Relaxed structures: BiScO3

The crystal structure of BiScO3 was changed from P4mm to R3m, R3c or R-3m. The composition was held, and the atoms and the lattice relaxed within each structure's symmetry.

BiScO3 (P4mm), unstable to distortion according to a learned potential, relaxed in PBEsol (Quantum ESPRESSO):
{"group": "P4mm", "cell": {"a": 3.802, "c": 4.905}, "sites": [["Bi", "1b", 0.5, 0.5, 0.0518], ["O", "1a", 0, 0, 0.8697], ["O", "2c", 0, 0.5, 0.3219], ["Sc", "1a", 0, 0, 0.4767]]}

BiScO3 (R3m), unstable to distortion according to a learned potential, relaxed in PBEsol (Quantum ESPRESSO):
{"group": "R3m", "cell": {"a": 5.8, "c": 7.385}, "sites": [["Bi", "3a", 0, 0, 0.5395], ["O", "9b", 0.023, 0.5115, 0.4115], ["Sc", "3a", 0, 0, 0.9532]]}
